Relaxed structures: Zr3CN

Biaxial strain was applied to Zr3CN in the (0001) plane. Positive strain is tensile. The atoms and the rest of the lattice relaxed, so that the only stress is the imposed one.

Zr3CN (R-3), -1% biaxial strain in the (0001) plane, relaxed in PBEsol (Quantum ESPRESSO):
{"group": "R-3", "cell": {"a": 5.595, "c": 15.907}, "sites": [["C", "6c", 0, 0, 0.1606], ["N", "6c", 0, 0, 0.3379], ["Zr", "18f", 0.0034, 0.3263, 0.2499]]}

Zr3CN (R-3), -2% biaxial strain in the (0001) plane, relaxed in PBEsol (Quantum ESPRESSO):
{"group": "R-3", "cell": {"a": 5.538, "c": 16.023}, "sites": [["C", "6c", 0, 0, 0.1611], ["N", "6c", 0, 0, 0.3375], ["Zr", "18f", 0.0035, 0.3269, 0.2499]]}

Zr3CN (R-3), -3% biaxial strain in the (0001) plane, relaxed in PBEsol (Quantum ESPRESSO):
{"group": "R-3", "cell": {"a": 5.482, "c": 16.145}, "sites": [["C", "6c", 0, 0, 0.1616], ["N", "6c", 0, 0, 0.3371], ["Zr", "18f", 0.0035, 0.676, 0.2498]]}

Zr3CN (R-3), -3% biaxial strain in the (0001) plane, other dimensions held, relaxed in PBEsol (Quantum ESPRESSO):
{"group": "R-3", "cell": {"a": 5.482, "c": 15.796}, "sites": [["C", "6c", 0, 0, 0.1613], ["N", "6c", 0, 0, 0.3373], ["Zr", "18f", 0.0035, 0.6753, 0.25]]}
